Magnetic moments of BaGd2S4 (Pnma)

The starting structure is Materials Project mp-1192904.

VASP relaxed the atoms and the lattice in PBE+U, with PBE PAW potentials (S, Ba_sv_GW, Gd), a 520 eV cutoff, Gaussian smearing of 0.05 eV, U = 6 eV on Gd f and 2×6×2 k-points along the computed cell's own vectors. The spins are collinear and spin–orbit coupling is left out, so no moment has an orbital part. An atom's moment is the part within a sphere round it, so the atoms' moments needn't add up to the cell's. In a test, a search of spin orders like the one below ended with antiparallel spins for three in four known antiferromagnets, and with parallel ones for seven in eight ferromagnets.

Computing times, on virtual CPUs of a shared server
Method | k-points | Work | Runs | Total CPU time
PBE+U (VASP) | 2×6×2 | 1 cell of 28 atoms, relaxed | 5 | 34 h
A total includes any relaxation, mostly from another method's geometry, and further runs for band edges, spin states, other properties or references, whose cells and meshes can differ.

The PBE+U formation energy is against the pure elements, each relaxed by the same method. It includes the fitted corrections of Wang et al. (2021) that the Materials Project uses: −0.503 eV for each S. In a test on known compounds, such values lay typically 0.05 eV per atom from measured enthalpies, and over 0.18 in one case of ten. It doesn't show whether the crystal is stable against other compounds.

The crystal is orthorhombic (Pnma). Its 28-atom cell in JSON:
{"lattice_angstrom": [[12.3633, 0.0, 0.0], [0.0, 4.1023, 0.0], [0.0, 0.0, 14.7074]], "species": ["S", "S", "S", "S", "S", "S", "S", "S", "S", "S", "S", "S", "S", "S", "S", "S", "Ba", "Ba", "Ba", "Ba", "Gd", "Gd", "Gd", "Gd", "Gd", "Gd", "Gd", "Gd"], "fractional": [[0.7074, 0.25, 0.3319], [0.2074, 0.25, 0.1681], [0.2926, 0.75, 0.6681], [0.7926, 0.75, 0.8319], [0.6262, 0.25, 0.0239], [0.1262, 0.25, 0.4761], [0.3738, 0.75, 0.9761], [0.8738, 0.75, 0.5239], [0.0221, 0.25, 0.7168], [0.5221, 0.25, 0.7832], [0.9779, 0.75, 0.2832], [0.4779, 0.75, 0.2168], [0.9186, 0.25, 0.0779], [0.4186, 0.25, 0.4221], [0.0814, 0.75, 0.9221], [0.5814, 0.75, 0.5779], [0.2574, 0.25, 0.8391], [0.7574, 0.25, 0.6609], [0.7426, 0.75, 0.1609], [0.2426, 0.75, 0.3391], [0.9312, 0.25, 0.8912], [0.4312, 0.25, 0.6088], [0.0688, 0.75, 0.1088], [0.5688, 0.75, 0.3912], [0.9207, 0.25, 0.3978], [0.4207, 0.25, 0.1022], [0.0793, 0.75, 0.6022], [0.5793, 0.75, 0.8978]]}

Spin moments in μB, in the same order of atoms:
PBE+U: −0.03 −0.03 −0.03 −0.03 −0.03 −0.03 −0.03 −0.03 −0.03 −0.03 −0.03 −0.03 −0.03 −0.03 −0.03 −0.03 0.00 0.00 0.00 0.00 6.86 6.86 6.86 6.86 6.86 6.86 6.86 6.86

Net spin moment of the 28-atom cell: PBE+U gives 56.00 μB
Formation energy: PBE+U gives −2.409 eV/atom
Volume: PBE+U gives 26.64 Å³ per atom

In PBE+U the state given has parallel spins, and a gap at the computed k-points. Its spins started with sizes of 7 μB on Gd. The crystal was first relaxed from a start with parallel spins, and two other patterns of signs were then tried at that geometry. The first state is the one given. The nearest other had antiparallel spins that cancel, and lay within 1 meV per atom of Gd of it, above or below. So small a difference leaves the true order open. The relaxation kept the symmetry of the atoms and their starting spins. Any distortions of under 0.02 Å were then averaged out.